Relaxed structures: Ta2Cd

In Ta2Cd, every Cd atom was replaced by Si or Ga. Each began in the structure of Ta2Cd, and the atoms and the lattice relaxed within its symmetry.

Ta2Cd (I4/mmm), relaxed in SOGGA (VASP):
{"group": "I4/mmm", "cell": {"a": 3.413, "c": 9.446}, "sites": [["Cd", "2a", 0, 0, 0], ["Ta", "4e", 0, 0, 0.3235]]}

Ta2Cd (I4/mmm), relaxed in WC (Quantum ESPRESSO):
{"group": "I4/mmm", "cell": {"a": 3.426, "c": 9.46}, "sites": [["Cd", "2a", 0, 0, 0], ["Ta", "4e", 0, 0, 0.3227]]}

Ta2Cd (I4/mmm), relaxed in LAK (VASP):
{"group": "I4/mmm", "cell": {"a": 3.475, "c": 9.964}, "sites": [["Cd", "2a", 0, 0, 0], ["Ta", "4e", 0, 0, 0.3193]]}

Ta2Cd (I4/mmm), relaxed in vdW-DF (SIESTA):
{"group": "I4/mmm", "cell": {"a": 3.475, "c": 9.855}, "sites": [["Cd", "2a", 0, 0, 0], ["Ta", "4e", 0, 0, 0.3182]]}

Ta2Si (I4/mmm), relaxed in r2SCAN (our DFT code):
{"group": "I4/mmm", "cell": {"a": 3.379, "c": 8.621}, "sites": [["Si", "2a", 0, 0, 0], ["Ta", "4e", 0, 0, 0.3364]]}

Ta2Si (I4/mmm), relaxed in PBEsol (our DFT code):
{"group": "I4/mmm", "cell": {"a": 3.36, "c": 8.596}, "sites": [["Si", "2a", 0, 0, 0], ["Ta", "4e", 0, 0, 0.3359]]}

Ta2Si (I4/mmm), relaxed in SOGGA (VASP):
{"group": "I4/mmm", "cell": {"a": 3.351, "c": 8.592}, "sites": [["Si", "2a", 0, 0, 0], ["Ta", "4e", 0, 0, 0.3361]]}

Ta2Si (I4/mmm), relaxed in LAK (VASP):
{"group": "I4/mmm", "cell": {"a": 3.415, "c": 8.7}, "sites": [["Si", "2a", 0, 0, 0], ["Ta", "4e", 0, 0, 0.3375]]}

Ta2Si (I4/mmm), relaxed in HSE06 (our DFT code):
{"group": "I4/mmm", "cell": {"a": 3.38, "c": 8.615}, "sites": [["Si", "2a", 0, 0, 0], ["Ta", "4e", 0, 0, 0.3373]]}

Ta2Si (I4/mmm), relaxed in vdW-DF (SIESTA):
{"group": "I4/mmm", "cell": {"a": 3.429, "c": 8.729}, "sites": [["Si", "2a", 0, 0, 0], ["Ta", "4e", 0, 0, 0.3358]]}

Ta2Ga (I4/mmm), relaxed in SOGGA (VASP):
{"group": "I4/mmm", "cell": {"a": 3.388, "c": 8.689}, "sites": [["Ga", "2a", 0, 0, 0], ["Ta", "4e", 0, 0, 0.3348]]}

Ta2Ga (I4/mmm), relaxed in WC (Quantum ESPRESSO):
{"group": "I4/mmm", "cell": {"a": 3.4, "c": 8.698}, "sites": [["Ga", "2a", 0, 0, 0], ["Ta", "4e", 0, 0, 0.3347]]}

Ta2Ga (I4/mmm), relaxed in LAK (VASP):
{"group": "I4/mmm", "cell": {"a": 3.454, "c": 8.887}, "sites": [["Ga", "2a", 0, 0, 0], ["Ta", "4e", 0, 0, 0.3348]]}

Ta2Ga (I4/mmm), relaxed in HSE06 (our DFT code):
{"group": "I4/mmm", "cell": {"a": 3.413, "c": 8.769}, "sites": [["Ga", "2a", 0, 0, 0], ["Ta", "4e", 0, 0, 0.3346]]}

Ta2Ga (I4/mmm), relaxed in vdW-DF (SIESTA):
{"group": "I4/mmm", "cell": {"a": 3.471, "c": 8.888}, "sites": [["Ga", "2a", 0, 0, 0], ["Ta", "4e", 0, 0, 0.3334]]}

Ta2Ga (I4/mmm), held on the lattice of Ta2Cd, relaxed in r2SCAN (our DFT code):
{"group": "I4/mmm", "cell": {"a": 3.432, "c": 9.62}, "sites": [["Ga", "2a", 0, 0, 0], ["Ta", "4e", 0, 0, 0.3281]]}

Ta2Ga (I4/mmm), held on the lattice of Ta2Cd, relaxed in PBEsol (our DFT code):
{"group": "I4/mmm", "cell": {"a": 3.423, "c": 9.449}, "sites": [["Ga", "2a", 0, 0, 0], ["Ta", "4e", 0, 0, 0.3295]]}

Ta2Ga (I4/mmm), held on the lattice of Ta2Cd, relaxed in SOGGA (VASP):
{"group": "I4/mmm", "cell": {"a": 3.413, "c": 9.447}, "sites": [["Ga", "2a", 0, 0, 0], ["Ta", "4e", 0, 0, 0.33]]}

Ta2Ga (I4/mmm), held on the lattice of Ta2Cd, relaxed in LAK (VASP):
{"group": "I4/mmm", "cell": {"a": 3.475, "c": 9.964}, "sites": [["Ga", "2a", 0, 0, 0], ["Ta", "4e", 0, 0, 0.3257]]}

Ta2Ga (I4/mmm), held on the lattice of Ta2Cd, relaxed in HSE06 (our DFT code):
{"group": "I4/mmm", "cell": {"a": 3.436, "c": 9.637}, "sites": [["Ga", "2a", 0, 0, 0], ["Ta", "4e", 0, 0, 0.3256]]}

Ta2Ga (I4/mmm), held on the lattice of Ta2Cd, relaxed in vdW-DF (SIESTA):
{"group": "I4/mmm", "cell": {"a": 3.475, "c": 9.856}, "sites": [["Ga", "2a", 0, 0, 0], ["Ta", "4e", 0, 0, 0.3244]]}
